Relaxed structures: Cs2ZrCl6

In Cs2ZrCl6, every Zr atom was replaced by Ti or W. Each began in the structure of Cs2ZrCl6, and the atoms and the lattice relaxed within its symmetry.

Cs2ZrCl6 (Fm-3m), relaxed in PBEsol (ABINIT):
{"group": "Fm-3m", "cell": {"a": 10.412}, "sites": [["Cl", "24e", 0, 0, 0.2363], ["Cs", "8c", 0.25, 0.25, 0.25], ["Zr", "4a", 0, 0, 0]]}

Cs2TiCl6 (Fm-3m), relaxed in PBEsol (ABINIT) (doubtful):
{"group": "Fm-3m", "cell": {"a": 10.202}, "sites": [["Cl", "24e", 0, 0, 0.2298], ["Cs", "8c", 0.25, 0.25, 0.25], ["Ti", "4a", 0, 0, 0]]}

Cs2WCl6 (Fm-3m), relaxed in PBEsol (ABINIT) (doubtful):
{"group": "Fm-3m", "cell": {"a": 10.205}, "sites": [["Cl", "24e", 0, 0, 0.2318], ["Cs", "8c", 0.25, 0.25, 0.25], ["W", "4a", 0, 0, 0]]}

Cs2TiCl6 (Fm-3m), held on the lattice of Cs2ZrCl6, relaxed in PBEsol (ABINIT):
{"group": "Fm-3m", "cell": {"a": 10.416}, "sites": [["Cl", "24e", 0, 0, 0.2251], ["Cs", "8c", 0.25, 0.25, 0.25], ["Ti", "4a", 0, 0, 0]]}
